Computed properties of Hf2TiSe3Te3 (P3m1)

The starting structure is that of HfSe2 (P-3m1), with 1/3 of the Hf replaced by Ti and 1/2 of the Se replaced by Te in one ordered arrangement.

Method
VASP relaxed the cell in r2SCAN+D3(BJ), with PBE PAW potentials (Ti_sv, Se, Te, Hf_pv), a 450 eV cutoff, Gaussian smearing of 0.1 eV. That geometry also served for LDA+SOC (GPAW). A copy was also relaxed with rev-vdW-DF2 (VASP).

Computing times, on virtual CPUs of a shared Intel Xeon server
Method | k-points | One run
r2SCAN+D3(BJ) (VASP) | 11×11×2 | not given
r2SCAN+D3(BJ) (GPAW) | 11×11×2 | 3.3 min on 6 CPUs
rev-vdW-DF2 (VASP) | 11×11×2 | not given
LDA+SOC (GPAW) | 11×11×2 | 5 min on 2 CPUs
MS1 (VASP) | 11×11×2 | not given
r2SCAN+rVV10 (VASP) | 11×11×2 | not given
HSE06+D3(BJ) (VASP) | 10×10×2 | not given
HSE12s (VASP) | 10×10×2 | not given
One run is the wall time to compute the 9-atom cell from scratch, at fixed geometry with those k-points, plus any analysis of its bands, orbitals and charges, which differs between methods. HSE06+D3(BJ) (VASP) takes its exact exchange from every second k-point along each axis.

The density of states is a broadened average over interpolated bands, and can be 20% or more from the value at the Fermi level itself. A review of the runs doubts the density of states, as the average over energy may be far from the value at the Fermi level itself, and can even change the other way.

Structure
The crystal is trigonal (P3m1). Its primitive cell in extended XYZ format, in Å:
9
Lattice="3.7826 0 0 -1.8913 3.2758 0 0 0 19.4451" pbc="T T T"
Ti 0 0 12.942
Se 1.891 1.092 4.963
Se 0 2.184 8.041
Se 1.891 1.092 17.83
Te 0 2.184 1.737
Te 1.891 1.092 11.243
Te 0 2.184 14.644
Hf 0 0 19.324
Hf 0 0 6.503

Properties
Property | Method and value
Formation energy (eV/atom) | r2SCAN+D3(BJ) gives −1.216, rev-vdW-DF2 gives −1.044
Volume per atom (Å³) | r2SCAN+D3(BJ) gives 26.77, rev-vdW-DF2 gives 26.30
Density of states at E_F (states/eV per atom) | r2SCAN+D3(BJ) gives 0.21, rev-vdW-DF2 gives 0.30, LDA+SOC gives 0.32

It has no band gap in r2SCAN+D3(BJ), and the states at the Fermi level are mainly Ti d and Hf d. It has none in HSE06+D3(BJ) or HSE12s either.